Orthorhombic BaSrMg2Ag2 from first principles

This crystal was derived from BaMgAg (I4/mmm) by replacing 50% of the Ba by Sr in an ordered pattern, then rearranging the Sr and Ba atoms into a pattern of space group Cmcm.

The geometry is from r2SCAN (VASP, 520 eV cutoff) under symmetry constraints. Values from PBEsol (VASP) and the machine-learned potential PET-MAD-S 1.6 follow a separate relaxation.

Computing times, on virtual CPUs of a shared Intel Xeon server
Method | k-points | One run
r2SCAN (VASP) | 5×5×5 | not given
r2SCAN (GPAW) | 5×5×5 | 20 min on 8 CPUs
PBEsol (VASP) | 5×5×5 | not given
MVS (VASP) | 5×5×5 | not given
LAK (VASP) | 5×5×5 | not given
PET-MAD-S 1.6 | n/a | under 1 s on 1 CPU
One run is the wall time to compute the 12-atom cell from scratch, at fixed geometry with those k-points, plus any analysis of its bands, orbitals and charges, which differs between methods.

The density of states is a broadened average over interpolated bands, and can be 20% or more from the value at the Fermi level itself.

{"space_group": "Cmcm (No. 63)", "abc_angstrom": [6.601, 16.544, 6.587], "angles": [90, 90, 90], "sites": [["Mg", "8d", 0.25, 0.25, 0], ["Ag", "4c", 0, 0.1424, 0.25], ["Ag", "4c", 0, 0.3506, 0.25], ["Sr", "4c", 0, 0.0832, 0.75], ["Ba", "4c", 0, 0.5752, 0.25]]}

Property | Method and value
Formation energy (eV/atom) | r2SCAN gives −0.195, PBEsol gives −0.201, PET-MAD-S 1.6 gives −0.217
Volume per atom (Å³) | r2SCAN gives 29.97, PBEsol gives 28.78, PET-MAD-S 1.6 gives 29.74
Bulk modulus (GPa) | PET-MAD-S 1.6 gives 30
Density of states within 0.4 eV of E_F (states/eV per atom) | r2SCAN gives 0.64, PBEsol gives 0.67

It has no band gap in r2SCAN.

At 0 K, PET-MAD-S 1.6 finds no imaginary vibration in a supercell of 48 atoms.